Magnetic moments of Ag2Co3TaO8 (C2/m)

The starting structure is that of Li2V3NbO8 (R-3m), with V replaced by Co, Nb replaced by Ta, and Li replaced by Ag.

Method
VASP relaxed the atoms and the lattice in PBE+U, with PBE PAW potentials (O, Co, Ag, Ta_pv), a 520 eV cutoff, Gaussian smearing of 0.05 eV, U = 3.32 eV on Co d and 5×5×5 k-points along the computed cell's own vectors. r2SCAN was run once at that geometry, with no U, from the same starting spins. The spins are collinear and spin–orbit coupling is left out, so no moment has an orbital part. An atom's moment is the part within a sphere round it, so the atoms' moments needn't add up to the cell's. In a test, such moments on V to Ni lay typically 0.2 to 0.4 μB from measured ordered moments. In a test, a search of spin orders like the one below ended with antiparallel spins for three in four known antiferromagnets, and with parallel ones for seven in eight ferromagnets.

Computing times, on virtual CPUs of a shared server
Method | k-points | Work | Runs | Total CPU time
PBE+U (VASP) | 5×5×5 | 1 cell of 14 atoms, relaxed | 32 | 33 h
r2SCAN (VASP) | 5×5×5 | 1 cell of 14 atoms, fixed geometry | 1 | 2 h
A total includes any relaxation, mostly from another method's geometry, and further runs for band edges, spin states, other properties or references, whose cells and meshes can differ.

In a metal, r2SCAN tends to overstate moments. The PBE+U formation energy is against the pure elements, each relaxed by the same method but with no U on Co. It includes the fitted corrections of Wang et al. (2021) that the Materials Project uses: −0.687 eV for each O and −1.638 eV for each Co. In a test on known compounds, such values lay typically 0.05 eV per atom from measured enthalpies, and over 0.18 in one case of ten. It doesn't show whether the crystal is stable against other compounds.

Structure
The crystal is monoclinic (C2/m). Its 14-atom cell in JSON:
{"lattice_angstrom": [[3.2417, 1.6656, 5.1417], [-3.2417, 1.6656, 5.1417], [0.0, -3.4669, 5.1898]], "species": ["O", "O", "O", "O", "O", "O", "O", "O", "Co", "Co", "Co", "Ag", "Ag", "Ta"], "fractional": [[0.7292, 0.7292, 0.7071], [0.2708, 0.2708, 0.2929], [0.7314, 0.7314, 0.2673], [0.3111, 0.7283, 0.7227], [0.7283, 0.3111, 0.7227], [0.2717, 0.6889, 0.2773], [0.6889, 0.2717, 0.2773], [0.2686, 0.2686, 0.7327], [0.5, 0.0, 0.5], [0.0, 0.5, 0.5], [0.5, 0.5, 0.0], [0.888, 0.888, 0.8132], [0.112, 0.112, 0.1868], [0.5, 0.5, 0.5]]}

Spin moments in μB, in the same order of atoms:
PBE+U: −0.24 −0.24 −0.01 −0.14 −0.14 −0.14 −0.14 −0.01 2.29 2.29 −2.96 −0.23 −0.23 0.02
r2SCAN: −0.01 −0.01 0.10 0.04 0.04 0.04 0.04 0.10 2.81 2.81 −2.84 −0.05 −0.05 0.00

Results
Property | Method and value
Net spin moment of the 14-atom cell | PBE+U gives 0.00 μB, r2SCAN gives 3.11 μB
Formation energy | PBE+U gives −1.482 eV/atom
Volume | PBE+U gives 12.26 Å³ per atom

In PBE+U the state given has antiparallel spins that cancel, and no gap or one of under 0.1 eV. Its spins started with sizes of 4 μB on Co. The crystal was first relaxed from a start with parallel spins, and two other patterns of signs were then tried at that geometry. The lower lay 76 meV per atom of Co below the first state, so it was relaxed in its turn and is the one given. The first had parallel spins, with a net moment of 11.68 μB for this cell. An order that wasn't tried may lie lower. The same was done from low starting moments on Co, which ended 10 meV per atom higher, with no moment on Co. The relaxation kept the symmetry of the atoms and their starting spins. Any distortions of under 0.02 Å were then averaged out. The crystal started in the space group R-3m and ended in C2/m. That change may belong to this one state at 0 K, and need not be seen in a sample. r2SCAN reached another spin state than PBE+U did.